Relaxed structures: Hf2VC3

A uniaxial stress strained Hf2VC3 along [010]. Positive strain is tensile. Indices refer to the conventional cell of the ordered crystal (C2/m). On the cubic axes of the simpler crystal in which V and Hf aren't told apart, [010] is of the type <110>. The atoms and the rest of the lattice relaxed, so that the only stress is the imposed one.

Hf2VC3 (C2/m), relaxed in PBE (VASP):
{"group": "C2/m", "cell": {"a": 13.854, "b": 3.183, "c": 6.363, "beta": 103.28}, "sites": [["C", "4i", 0.0046, 0.5, 0.7529], ["C", "4i", 0.1678, 0, 0.5971], ["C", "4i", 0.1726, 0, 0.0723], ["Hf", "2a", 0, 0, 0], ["Hf", "2c", 0, 0, 0.5], ["Hf", "4i", 0.1676, 0.5, 0.3302], ["V", "4i", 0.17, 0.5, 0.8373]]}

Hf2VC3 (C2/m), -2% uniaxial strain along [010], relaxed in PBE (VASP):
{"group": "C2/m", "cell": {"a": 13.896, "b": 3.12, "c": 6.398, "beta": 103.3}, "sites": [["C", "4i", 0.0043, 0.5, 0.7527], ["C", "4i", 0.1679, 0, 0.5979], ["C", "4i", 0.1724, 0, 0.0714], ["Hf", "2a", 0, 0, 0], ["Hf", "2c", 0, 0, 0.5], ["Hf", "4i", 0.1677, 0.5, 0.3301], ["V", "4i", 0.1698, 0.5, 0.8372]]}

Hf2VC3 (C2/m), -1% uniaxial strain along [010], relaxed in PBE (VASP):
{"group": "C2/m", "cell": {"a": 13.876, "b": 3.151, "c": 6.38, "beta": 103.29}, "sites": [["C", "4i", 0.0044, 0.5, 0.7528], ["C", "4i", 0.1678, 0, 0.5975], ["C", "4i", 0.1725, 0, 0.0718], ["Hf", "2a", 0, 0, 0], ["Hf", "2c", 0, 0, 0.5], ["Hf", "4i", 0.1676, 0.5, 0.3302], ["V", "4i", 0.1699, 0.5, 0.8373]]}

Hf2VC3 (C2/m), +1% uniaxial strain along [010], relaxed in PBE (VASP):
{"group": "C2/m", "cell": {"a": 13.832, "b": 3.215, "c": 6.347, "beta": 103.28}, "sites": [["C", "4i", 0.0047, 0.5, 0.753], ["C", "4i", 0.1678, 0, 0.5966], ["C", "4i", 0.1727, 0, 0.0728], ["Hf", "2a", 0, 0, 0], ["Hf", "2c", 0, 0, 0.5], ["Hf", "4i", 0.1675, 0.5, 0.3303], ["V", "4i", 0.1701, 0.5, 0.8374]]}

Hf2VC3 (C2/m), +2% uniaxial strain along [010], relaxed in PBE (VASP):
{"group": "C2/m", "cell": {"a": 13.809, "b": 3.247, "c": 6.331, "beta": 103.28}, "sites": [["C", "4i", 0.0049, 0.5, 0.7531], ["C", "4i", 0.1678, 0, 0.5962], ["C", "4i", 0.1728, 0, 0.0732], ["Hf", "2a", 0, 0, 0], ["Hf", "2c", 0, 0, 0.5], ["Hf", "4i", 0.1675, 0.5, 0.3304], ["V", "4i", 0.1702, 0.5, 0.8374]]}

Hf2VC3 (C2/m), +2% uniaxial strain along [010], other dimensions held, relaxed in PBE (VASP):
{"group": "C2/m", "cell": {"a": 13.855, "b": 3.247, "c": 6.363, "beta": 103.28}, "sites": [["C", "4i", 0.0047, 0.5, 0.753], ["C", "4i", 0.1678, 0, 0.5961], ["C", "4i", 0.1728, 0, 0.0734], ["Hf", "2a", 0, 0, 0], ["Hf", "2c", 0, 0, 0.5], ["Hf", "4i", 0.1675, 0.5, 0.3304], ["V", "4i", 0.1703, 0.5, 0.8376]]}
